Relaxed structures: HfPt2S6

Sheets with different numbers of (0001) layers were taken from layered HfPt2S6, stacked as in the bulk. Each sheet stands free in vacuum, and its atoms and in-plane lattice relaxed.

HfPt2S6 (P-31m), relaxed in PBE+D3(BJ) (GPAW):
{"group": "P-31m", "cell": {"a": 6.055, "c": 5.73}, "sites": [["Hf", "1a", 0, 0, 0], ["Pt", "2c", "1/3", "2/3", 0], ["S", "6k", 0, 0.3516, 0.757]]}

A sheet of HfPt2S6 (P-31m), 1 layer, relaxed in r2SCAN+D3(BJ) (VASP):
9
Lattice="6.0381 0 0 -3.0191 5.2291 0 0 0 15.7821" pbc="T T F"
S -0.89 1.743 6.502
S 1.954 3.587 6.502
S -1.065 5.128 6.502
Pt 0 0 7.891
Hf 3.019 1.743 7.891
Pt 0 3.486 7.891
S 0.89 1.743 9.281
S -1.954 3.587 9.281
S 1.065 5.128 9.281

A sheet of HfPt2S6 (P-31m), 1 layer, relaxed in PBE+D3(BJ) (GPAW):
9
Lattice="6.0297 0 0 -3.0149 5.2219 0 0 0 15.7821" pbc="T T F"
S -0.885 1.741 6.482
S 1.95 3.585 6.482
S -1.065 5.118 6.482
Pt 0 0 7.891
Hf 3.015 1.741 7.891
Pt 0 3.481 7.891
S 0.885 1.741 9.3
S -1.95 3.585 9.3
S 1.065 5.118 9.3

A sheet of HfPt2S6 (P-31m), 2 layers, relaxed in r2SCAN+D3(BJ) (VASP):
18
Lattice="6.0428 0 0 -3.0214 5.2332 0 0 0 21.5239" pbc="T T F"
S -0.882 1.744 6.411
S 1.951 3.597 6.411
S -1.07 5.124 6.411
Pt 0 0 7.804
Hf 3.021 1.744 7.787
Pt 0 3.489 7.804
S 0.905 1.744 9.184
S -1.963 3.578 9.184
S 1.058 5.144 9.184
S -0.905 1.744 12.34
S 1.963 3.578 12.34
S -1.058 5.144 12.34
Pt 0 0 13.72
Hf 3.021 1.744 13.737
Pt 0 3.489 13.72
S 0.882 1.744 15.112
S -1.951 3.597 15.112
S 1.07 5.124 15.112

A sheet of HfPt2S6 (P-31m), 2 layers, relaxed in PBE+D3(BJ) (GPAW):
18
Lattice="6.0402 0 0 -3.0201 5.2309 0 0 0 21.5239" pbc="T T F"
S -0.873 1.744 6.47
S 1.946 3.603 6.47
S -1.074 5.115 6.47
Pt 0 0 7.884
Hf 3.02 1.744 7.855
Pt 0 3.487 7.884
S 0.909 1.744 9.274
S -1.965 3.572 9.274
S 1.055 5.147 9.274
S -0.909 1.744 12.25
S 1.965 3.572 12.25
S -1.055 5.147 12.25
Pt 0 0 13.64
Pt 0 3.487 13.64
Hf 3.02 1.744 13.669
S 0.873 1.744 15.054
S -1.946 3.603 15.054
S 1.074 5.115 15.054
